Relaxed structures: In8As3Sb5

A uniaxial stress strained In8As3Sb5 along [100]. Positive strain is tensile. Indices refer to the conventional cell of the ordered crystal (C222). On the tetragonal axes of the simpler crystal in which As and Sb aren't told apart, [100] is of the type <001>. The atoms and the rest of the lattice relaxed, so that the only stress is the imposed one.

In8As3Sb5 (C222), -0.8% uniaxial strain along [100], relaxed in r2SCAN (VASP):
{"group": "C222", "cell": {"a": 3.19, "b": 8.015, "c": 32.17}, "sites": [["As", "2c", 0, 0.5, 0.5], ["As", "4i", 0, 0, 0.3833], ["In", "4k", 0.25, 0.25, 0.0652], ["In", "4k", 0.25, 0.25, 0.3272], ["In", "4k", 0.25, 0.25, 0.5579], ["In", "4k", 0.25, 0.25, 0.8045], ["Sb", "2b", 0, 0.5, 0], ["Sb", "4i", 0, 0, 0.1303], ["Sb", "4j", 0, 0.5, 0.2601]]}

In8As3Sb5 (C222), -0.8% uniaxial strain along [100], relaxed in PBEsol (VASP):
{"group": "C222", "cell": {"a": 3.129, "b": 7.967, "c": 32.071}, "sites": [["As", "2c", 0, 0.5, 0.5], ["As", "4i", 0, 0, 0.3837], ["In", "4k", 0.25, 0.25, 0.0653], ["In", "4k", 0.25, 0.25, 0.3276], ["In", "4k", 0.25, 0.25, 0.5578], ["In", "4k", 0.25, 0.25, 0.8041], ["Sb", "2b", 0, 0.5, 0], ["Sb", "4i", 0, 0, 0.1305], ["Sb", "4j", 0, 0.5, 0.2607]]}

In8As3Sb5 (C222), -1.6% uniaxial strain along [100], relaxed in r2SCAN (VASP):
{"group": "C222", "cell": {"a": 3.164, "b": 8.032, "c": 32.246}, "sites": [["As", "2c", 0, 0.5, 0.5], ["As", "4i", 0, 0, 0.3834], ["In", "4k", 0.25, 0.25, 0.0653], ["In", "4k", 0.25, 0.25, 0.3274], ["In", "4k", 0.25, 0.25, 0.5578], ["In", "4k", 0.25, 0.25, 0.8043], ["Sb", "2b", 0, 0.5, 0], ["Sb", "4i", 0, 0, 0.1304], ["Sb", "4j", 0, 0.5, 0.2603]]}

In8As3Sb5 (C222), -1.6% uniaxial strain along [100], relaxed in PBEsol (VASP):
{"group": "C222", "cell": {"a": 3.103, "b": 7.981, "c": 32.194}, "sites": [["As", "2c", 0, 0.5, 0.5], ["As", "4i", 0, 0, 0.3839], ["In", "4k", 0.25, 0.25, 0.0654], ["In", "4k", 0.25, 0.25, 0.3278], ["In", "4k", 0.25, 0.25, 0.5577], ["In", "4k", 0.25, 0.25, 0.8039], ["Sb", "2b", 0, 0.5, 0], ["Sb", "4i", 0, 0, 0.1307], ["Sb", "4j", 0, 0.5, 0.2611]]}

In8As3Sb5 (C222), -2.4% uniaxial strain along [100], relaxed in r2SCAN (VASP):
{"group": "C222", "cell": {"a": 3.139, "b": 8.052, "c": 32.373}, "sites": [["As", "2c", 0, 0.5, 0.5], ["As", "4i", 0, 0, 0.3836], ["In", "4k", 0.25, 0.25, 0.0654], ["In", "4k", 0.25, 0.25, 0.3278], ["In", "4k", 0.25, 0.25, 0.5577], ["In", "4k", 0.25, 0.25, 0.804], ["Sb", "2b", 0, 0.5, 0], ["Sb", "4i", 0, 0, 0.1306], ["Sb", "4j", 0, 0.5, 0.2607]]}

In8As3Sb5 (C222), -2.4% uniaxial strain along [100], relaxed in PBEsol (VASP):
{"group": "C222", "cell": {"a": 3.078, "b": 7.992, "c": 32.343}, "sites": [["As", "2c", 0, 0.5, 0.5], ["As", "4i", 0, 0, 0.3841], ["In", "4k", 0.25, 0.25, 0.0654], ["In", "4k", 0.25, 0.25, 0.3281], ["In", "4k", 0.25, 0.25, 0.5576], ["In", "4k", 0.25, 0.25, 0.8036], ["Sb", "2b", 0, 0.5, 0], ["Sb", "4i", 0, 0, 0.1308], ["Sb", "4j", 0, 0.5, 0.2614]]}

In8As3Sb5 (C222), -2.4% uniaxial strain along [100], other dimensions held, relaxed in r2SCAN (VASP):
{"group": "C222", "cell": {"a": 3.139, "b": 8.0, "c": 32.112}, "sites": [["As", "2c", 0, 0.5, 0.5], ["As", "4i", 0, 0, 0.3835], ["In", "4k", 0.25, 0.25, 0.0653], ["In", "4k", 0.25, 0.25, 0.3275], ["In", "4k", 0.25, 0.25, 0.5578], ["In", "4k", 0.25, 0.25, 0.8043], ["Sb", "2b", 0, 0.5, 0], ["Sb", "4i", 0, 0, 0.1304], ["Sb", "4j", 0, 0.5, 0.2604]]}

In8As3Sb5 (C222), -2.4% uniaxial strain along [100], other dimensions held, relaxed in PBEsol (VASP):
{"group": "C222", "cell": {"a": 3.078, "b": 7.953, "c": 31.971}, "sites": [["As", "2c", 0, 0.5, 0.5], ["As", "4i", 0, 0, 0.3839], ["In", "4k", 0.25, 0.25, 0.0654], ["In", "4k", 0.25, 0.25, 0.3278], ["In", "4k", 0.25, 0.25, 0.5577], ["In", "4k", 0.25, 0.25, 0.8039], ["Sb", "2b", 0, 0.5, 0], ["Sb", "4i", 0, 0, 0.1306], ["Sb", "4j", 0, 0.5, 0.2611]]}
